Relaxed structures: Zr2I4BrCl

Hydrostatic pressure was applied to Zr2I4BrCl. The atoms and the lattice relaxed at each pressure.

Zr2I4BrCl (Pm), at 1.5 GPa, relaxed in r2SCAN+D3(BJ) (VASP):
{"group": "Pm", "cell": {"a": 6.883, "b": 6.374, "c": 6.902, "beta": 118.68}, "sites": [["Br", "1b", 0.9954, 0.5, 0.6754], ["Cl", "1b", 0.6989, 0.5, 0.999], ["I", "1a", 0.3342, 0, 0.9884], ["I", "1a", 0.6579, 0, 0.6652], ["I", "1a", 0.9805, 0, 0.3324], ["I", "1b", 0.3452, 0.5, 0.349], ["Zr", "2c", 0.9986, 0.2662, 0]]}

Zr2I4BrCl (Pm), at 3 GPa, relaxed in r2SCAN+D3(BJ) (VASP):
{"group": "Pm", "cell": {"a": 6.72, "b": 6.291, "c": 6.759, "beta": 118.58}, "sites": [["Br", "1b", 0.9978, 0.5, 0.6702], ["Cl", "1b", 0.6904, 0.5, 0.9991], ["I", "1a", 0.3421, 0, 0.99], ["I", "1a", 0.6501, 0, 0.6571], ["I", "1a", 0.9828, 0, 0.3411], ["I", "1b", 0.3516, 0.5, 0.353], ["Zr", "2c", 0.9973, 0.2633, 0.9994]]}

Zr2I4BrCl (Pm), at 6 GPa, relaxed in r2SCAN+D3(BJ) (VASP):
{"group": "Pm", "cell": {"a": 6.51, "b": 6.131, "c": 6.579, "beta": 118.33}, "sites": [["Br", "1b", 0.0021, 0.5, 0.6652], ["Cl", "1b", 0.6792, 0.5, 0.9989], ["I", "1a", 0.3544, 0, 0.9937], ["I", "1a", 0.6388, 0, 0.6445], ["I", "1a", 0.9883, 0, 0.355], ["I", "1b", 0.3581, 0.5, 0.3557], ["Zr", "2c", 0.9942, 0.2543, 0.9982]]}
